Computed properties of Ti6Zn2As (P-62m)

Ti6Zn2As was modelled from Ti6Ga2As (P-62m) by replacing Ga by Zn.

r2SCAN: meta-GGA DFT (our DFT code), gave the structure
HSE06: hybrid DFT (our DFT code), at the r2SCAN geometry
PBEsol: plane-wave DFT (our DFT code), relaxed for itself

Computing times, on virtual CPUs of a shared AMD EPYC server
Method | k-points | One run
r2SCAN (our DFT code) | 5×5×9 | 55 s on 1 CPU
PBEsol (our DFT code) | 5×5×9 | 23 s on 1 CPU
rSCAN (VASP) | 5×5×9 | not given
OFR2 (VASP) | 5×5×9 | not given
HSE06 (our DFT code) | 5×5×9 | 69 s on 6 CPUs
HSE12s (our DFT code) | 5×5×9 | 58 s on 6 CPUs
One run is the wall time to compute the 9-atom cell from scratch, at fixed geometry with those k-points, plus any analysis of its bands, orbitals and charges, which differs between methods.

HSE06 tends to make a metal's bands too wide and its moments too large, so a GGA is often nearer to measurement. The density of states is a broadened average over interpolated bands, and can be 20% or more from the value at the Fermi level itself.

The crystal is hexagonal (P-62m). Its primitive cell in JSON:
{"lattice_angstrom": [[7.1526, 0.0, 0.0], [-3.5763, 6.1943, 0.0], [0.0, 0.0, 3.2959]], "species": ["Ti", "Ti", "Ti", "Ti", "Ti", "Ti", "Zn", "Zn", "As"], "fractional": [[0.2721, 0.0, 0.0], [0.7279, 0.7279, 0.0], [0.0, 0.2721, 0.0], [0.6087, 0.0, 0.5], [0.3913, 0.3913, 0.5], [0.0, 0.6087, 0.5], [0.3333, 0.6667, 0.0], [0.6667, 0.3333, 0.0], [0.0, 0.0, 0.5]]}

Property | Method and value
Formation energy (eV/atom) | r2SCAN gives −0.398, PBEsol gives −0.370
Volume per atom (Å³) | r2SCAN gives 16.22, PBEsol gives 15.84
Bulk modulus (GPa) | PBEsol gives 132
Density of states at E_F (states/eV per atom) | r2SCAN gives 0.86, HSE06 gives 0.54, PBEsol gives 1.03
Shear modulus (GPa) | PBEsol gives 71
Debye temperature from elasticity (K) | PBEsol gives 463

It has no band gap in r2SCAN, and the states at the Fermi level are mainly Ti d. It has none in HSE06 or HSE12s either. The machine-learned potential PET-OMAD-S disagrees on the shear modulus, giving 52 GPa.

At 0 K, PBEsol finds an imaginary vibration in a supercell of 144 atoms, which may only come from too few k-points.